Relaxed structures: Ir5GaAl4

One point defect at a time was put into Ir5GaAl4: Al vacancy (site 2 of 2); Ir-on-Al antisite (site 2 of 2); Ir vacancy (site 2 of 3). The perfect cell has 40 atoms. Its lattice was held, and the atoms relaxed.

Ir5GaAl4 (P4/mmm), relaxed in r2SCAN+SOC:
{"group": "P4/mmm", "cell": {"a": 3.003, "c": 14.962}, "sites": [["Al", "2h", 0.5, 0.5, 0.0997], ["Al", "2h", 0.5, 0.5, 0.2989], ["Ga", "1d", 0.5, 0.5, 0.5], ["Ir", "1a", 0, 0, 0], ["Ir", "2g", 0, 0, 0.1993], ["Ir", "2g", 0, 0, 0.3986]]}

A neutral Al vacancy (site 2 of 2) in Ir5GaAl4 (P4/mmm), 40-atom cell, relaxed in r2SCAN:
{"group": "I4mm", "cell": {"a": 6.007, "c": 29.914}, "sites": [["Al", "2a", 0, 0, 0.0996], ["Al", "2a", 0, 0, 0.201], ["Al", "2a", 0, 0, 0.303], ["Al", "2a", 0, 0, 0.5995], ["Al", "2a", 0, 0, 0.701], ["Al", "2a", 0, 0, 0.8035], ["Al", "2a", 0, 0, 0.8993], ["Al", "4b", 0, 0.5, 0.0998], ["Al", "4b", 0, 0.5, 0.2009], ["Al", "4b", 0, 0.5, 0.3019], ["Al", "4b", 0, 0.5, 0.3994], ["Ga", "2a", 0, 0, 0.4961], ["Ga", "2a", 0, 0, 0.9965], ["Ga", "4b", 0, 0.5, 0.4981], ["Ir", "8c", 0.2487, 0.2487, 0.3503], ["Ir", "8c", 0.2494, 0.2494, 0.4488], ["Ir", "8c", 0.2499, 0.2499, 0.5503], ["Ir", "8c", 0.2499, 0.2499, 0.7504], ["Ir", "8c", 0.25, 0.25, 0.1503]]}

A neutral Al vacancy (site 2 of 2) in Ir5GaAl4 (P4/mmm), 40-atom cell, relaxed in PBEsol:
{"group": "I4mm", "cell": {"a": 5.998, "c": 29.878}, "sites": [["Al", "2a", 0, 0, 0.0995], ["Al", "2a", 0, 0, 0.2009], ["Al", "2a", 0, 0, 0.3035], ["Al", "2a", 0, 0, 0.3994], ["Al", "2a", 0, 0, 0.5996], ["Al", "2a", 0, 0, 0.701], ["Al", "2a", 0, 0, 0.8028], ["Al", "4b", 0, 0.5, 0.0998], ["Al", "4b", 0, 0.5, 0.2008], ["Al", "4b", 0, 0.5, 0.3018], ["Al", "4b", 0, 0.5, 0.3995], ["Ga", "2a", 0, 0, 0.4965], ["Ga", "2a", 0, 0, 0.9964], ["Ga", "4b", 0, 0.5, 0.4982], ["Ir", "8c", 0.2483, 0.2483, 0.8504], ["Ir", "8c", 0.249, 0.249, 0.9488], ["Ir", "8c", 0.2499, 0.2499, 0.2505], ["Ir", "8c", 0.2499, 0.2499, 0.0502], ["Ir", "8c", 0.25, 0.25, 0.6503]]}

A neutral Al vacancy (site 2 of 2) in Ir5GaAl4 (P4/mmm), 40-atom cell, relaxed in r2SCAN+SOC:
{"group": "I4mm", "cell": {"a": 6.005, "c": 29.925}, "sites": [["Al", "2a", 0, 0, 0.0996], ["Al", "2a", 0, 0, 0.201], ["Al", "2a", 0, 0, 0.3034], ["Al", "2a", 0, 0, 0.3993], ["Al", "2a", 0, 0, 0.5996], ["Al", "2a", 0, 0, 0.701], ["Al", "2a", 0, 0, 0.8029], ["Al", "4b", 0, 0.5, 0.0998], ["Al", "4b", 0, 0.5, 0.2009], ["Al", "4b", 0, 0.5, 0.3018], ["Al", "4b", 0, 0.5, 0.3994], ["Ga", "2a", 0, 0, 0.4966], ["Ga", "2a", 0, 0, 0.9962], ["Ga", "4b", 0, 0.5, 0.4982], ["Ir", "8c", 0.2486, 0.2486, 0.8503], ["Ir", "8c", 0.2493, 0.2493, 0.9488], ["Ir", "8c", 0.2499, 0.2499, 0.0503], ["Ir", "8c", 0.2499, 0.2499, 0.2504], ["Ir", "8c", 0.25, 0.25, 0.6504]]}

A neutral Ir-on-Al antisite (site 2 of 2) in Ir5GaAl4 (P4/mmm), 40-atom cell, relaxed in r2SCAN:
{"group": "I4mm", "cell": {"a": 6.007, "c": 29.914}, "sites": [["Al", "2a", 0, 0, 0.1006], ["Al", "2a", 0, 0, 0.2], ["Al", "2a", 0, 0, 0.3007], ["Al", "2a", 0, 0, 0.6006], ["Al", "2a", 0, 0, 0.7], ["Al", "2a", 0, 0, 0.7987], ["Al", "2a", 0, 0, 0.8993], ["Al", "4b", 0, 0.5, 0.1007], ["Al", "4b", 0, 0.5, 0.2], ["Al", "4b", 0, 0.5, 0.2994], ["Al", "4b", 0, 0.5, 0.3995], ["Ga", "2a", 0, 0, 0.0011], ["Ga", "2a", 0, 0, 0.4989], ["Ga", "4b", 0, 0.5, 0.0004], ["Ir", "2a", 0, 0, 0.3996], ["Ir", "8c", 0.2463, 0.2463, 0.9511], ["Ir", "8c", 0.2467, 0.2467, 0.848], ["Ir", "8c", 0.2497, 0.2497, 0.5516], ["Ir", "8c", 0.2497, 0.2497, 0.2491], ["Ir", "8c", 0.25, 0.25, 0.1503]]}

A neutral Ir-on-Al antisite (site 2 of 2) in Ir5GaAl4 (P4/mmm), 40-atom cell, relaxed in PBEsol:
{"group": "I4mm", "cell": {"a": 5.998, "c": 29.878}, "sites": [["Al", "2a", 0, 0, 0.1006], ["Al", "2a", 0, 0, 0.2], ["Al", "2a", 0, 0, 0.2986], ["Al", "2a", 0, 0, 0.3994], ["Al", "2a", 0, 0, 0.6006], ["Al", "2a", 0, 0, 0.7], ["Al", "2a", 0, 0, 0.8008], ["Al", "4b", 0, 0.5, 0.1007], ["Al", "4b", 0, 0.5, 0.2], ["Al", "4b", 0, 0.5, 0.2994], ["Al", "4b", 0, 0.5, 0.3995], ["Ga", "2a", 0, 0, 0.5012], ["Ga", "2a", 0, 0, 0.9989], ["Ga", "4b", 0, 0.5, 0.0004], ["Ir", "2a", 0, 0, 0.8996], ["Ir", "8c", 0.2464, 0.2464, 0.451], ["Ir", "8c", 0.2467, 0.2467, 0.3482], ["Ir", "8c", 0.2496, 0.2496, 0.7492], ["Ir", "8c", 0.2496, 0.2496, 0.0515], ["Ir", "8c", 0.25, 0.25, 0.6503]]}

A neutral Ir-on-Al antisite (site 2 of 2) in Ir5GaAl4 (P4/mmm), 40-atom cell, relaxed in r2SCAN+SOC:
{"group": "I4mm", "cell": {"a": 6.005, "c": 29.925}, "sites": [["Al", "2a", 0, 0, 0.1006], ["Al", "2a", 0, 0, 0.2], ["Al", "2a", 0, 0, 0.2986], ["Al", "2a", 0, 0, 0.3993], ["Al", "2a", 0, 0, 0.6006], ["Al", "2a", 0, 0, 0.7], ["Al", "2a", 0, 0, 0.8007], ["Al", "4b", 0, 0.5, 0.1007], ["Al", "4b", 0, 0.5, 0.2], ["Al", "4b", 0, 0.5, 0.2994], ["Al", "4b", 0, 0.5, 0.3995], ["Ga", "2a", 0, 0, 0.5013], ["Ga", "2a", 0, 0, 0.9989], ["Ga", "4b", 0, 0.5, 0.0004], ["Ir", "2a", 0, 0, 0.8996], ["Ir", "8c", 0.2457, 0.2457, 0.4509], ["Ir", "8c", 0.2462, 0.2462, 0.3481], ["Ir", "8c", 0.2496, 0.2496, 0.0516], ["Ir", "8c", 0.2497, 0.2497, 0.7492], ["Ir", "8c", 0.25, 0.25, 0.6504]]}

A neutral Ir vacancy (site 2 of 3) in Ir5GaAl4 (P4/mmm), 40-atom cell, relaxed in r2SCAN:
{"group": "I4mm", "cell": {"a": 6.007, "c": 29.914}, "sites": [["Al", "8c", 0.2385, 0.2385, 0.0525], ["Al", "8c", 0.2387, 0.2387, 0.1468], ["Al", "8c", 0.2488, 0.2488, 0.4513], ["Al", "8c", 0.25, 0.25, 0.8505], ["Ga", "8c", 0.2489, 0.2489, 0.7489], ["Ir", "2a", 0, 0, 0.2008], ["Ir", "2a", 0, 0, 0.3018], ["Ir", "2a", 0, 0, 0.401], ["Ir", "2a", 0, 0, 0.5016], ["Ir", "2a", 0, 0, 0.5996], ["Ir", "2a", 0, 0, 0.6977], ["Ir", "2a", 0, 0, 0.7999], ["Ir", "2a", 0, 0, 0.8994], ["Ir", "2a", 0, 0, 0.9988], ["Ir", "4b", 0, 0.5, 0.0006], ["Ir", "4b", 0, 0.5, 0.0997], ["Ir", "4b", 0, 0.5, 0.1986], ["Ir", "4b", 0, 0.5, 0.3004], ["Ir", "4b", 0, 0.5, 0.4006]]}

A neutral Ir vacancy (site 2 of 3) in Ir5GaAl4 (P4/mmm), 40-atom cell, relaxed in PBEsol:
{"group": "I4mm", "cell": {"a": 5.998, "c": 29.878}, "sites": [["Al", "8c", 0.2384, 0.2384, 0.0525], ["Al", "8c", 0.2385, 0.2385, 0.1469], ["Al", "8c", 0.2486, 0.2486, 0.4512], ["Al", "8c", 0.25, 0.25, 0.8505], ["Ga", "8c", 0.2487, 0.2487, 0.7489], ["Ir", "2a", 0, 0, 0.2011], ["Ir", "2a", 0, 0, 0.3017], ["Ir", "2a", 0, 0, 0.401], ["Ir", "2a", 0, 0, 0.5017], ["Ir", "2a", 0, 0, 0.5997], ["Ir", "2a", 0, 0, 0.6976], ["Ir", "2a", 0, 0, 0.7999], ["Ir", "2a", 0, 0, 0.8994], ["Ir", "2a", 0, 0, 0.9987], ["Ir", "4b", 0, 0.5, 0.0007], ["Ir", "4b", 0, 0.5, 0.0997], ["Ir", "4b", 0, 0.5, 0.1986], ["Ir", "4b", 0, 0.5, 0.3003], ["Ir", "4b", 0, 0.5, 0.4006]]}

A neutral Ir vacancy (site 2 of 3) in Ir5GaAl4 (P4/mmm), 40-atom cell, relaxed in r2SCAN+SOC:
{"group": "I4mm", "cell": {"a": 6.005, "c": 29.925}, "sites": [["Al", "8c", 0.2386, 0.2386, 0.0524], ["Al", "8c", 0.2387, 0.2387, 0.1468], ["Al", "8c", 0.2488, 0.2488, 0.4513], ["Al", "8c", 0.25, 0.25, 0.3505], ["Ga", "8c", 0.2488, 0.2488, 0.7489], ["Ir", "2a", 0, 0, 0.2009], ["Ir", "2a", 0, 0, 0.3017], ["Ir", "2a", 0, 0, 0.401], ["Ir", "2a", 0, 0, 0.5016], ["Ir", "2a", 0, 0, 0.5996], ["Ir", "2a", 0, 0, 0.6976], ["Ir", "2a", 0, 0, 0.8], ["Ir", "2a", 0, 0, 0.8995], ["Ir", "2a", 0, 0, 0.9988], ["Ir", "4b", 0, 0.5, 0.0007], ["Ir", "4b", 0, 0.5, 0.0996], ["Ir", "4b", 0, 0.5, 0.1986], ["Ir", "4b", 0, 0.5, 0.3004], ["Ir", "4b", 0, 0.5, 0.4006]]}
